Relaxed structures: Ru

Films of Ru with (0001) faces were cut to different thicknesses. Each has the bulk's composition, and bare surfaces. The in-plane lattice was held at the bulk's, and all atoms relaxed.

The (0001) surface of Ru (P63/mmc), 6.4 Å film, relaxed in PBEsol (VASP):
3
Lattice="2.692 0 0 -1.346 2.3313 0 0 0 17.2425" pbc="T T F"
Ru 0 1.554 6.572
Ru 1.346 0.777 8.621
Ru 0 1.554 10.67

The (0001) surface of Ru (P63/mmc), 8.5 Å film, relaxed in PBEsol (VASP):
4
Lattice="2.692 0 0 -1.346 2.3313 0 0 0 19.3638" pbc="T T F"
Ru 0 1.554 6.57
Ru 1.346 0.777 8.615
Ru 0 1.554 10.749
Ru 1.346 0.777 12.794

The (0001) surface of Ru (P63/mmc), 10.6 Å film, relaxed in PBEsol (VASP):
5
Lattice="2.692 0 0 -1.346 2.3313 0 0 0 21.4851" pbc="T T F"
Ru 0 1.554 6.561
Ru 1.346 0.777 8.609
Ru 0 1.554 10.743
Ru 1.346 0.777 12.876
Ru 0 1.554 14.924

The (0001) surface of Ru (P63/mmc), 12.7 Å film, relaxed in PBEsol (VASP):
6
Lattice="2.692 0 0 -1.346 2.3313 0 0 0 23.6064" pbc="T T F"
Ru 0 1.554 6.573
Ru 1.346 0.777 8.607
Ru 0 1.554 10.732
Ru 1.346 0.777 12.875
Ru 0 1.554 14.999
Ru 1.346 0.777 17.033
